Relaxed structures: RuCoSi4

In RuCoSi4, every Ru atom was replaced by Mo or Pd. Each began in the structure of RuCoSi4, and the atoms and the lattice relaxed within its symmetry.

PdCoSi4 (R-3m), relaxed in PBEsol (VASP):
{"group": "R-3m", "cell": {"a": 3.859, "c": 19.537}, "sites": [["Co", "3a", 0, 0, 0], ["Pd", "3b", 0, 0, 0.5], ["Si", "6c", 0, 0, 0.1156], ["Si", "6c", 0, 0, 0.3701]]}
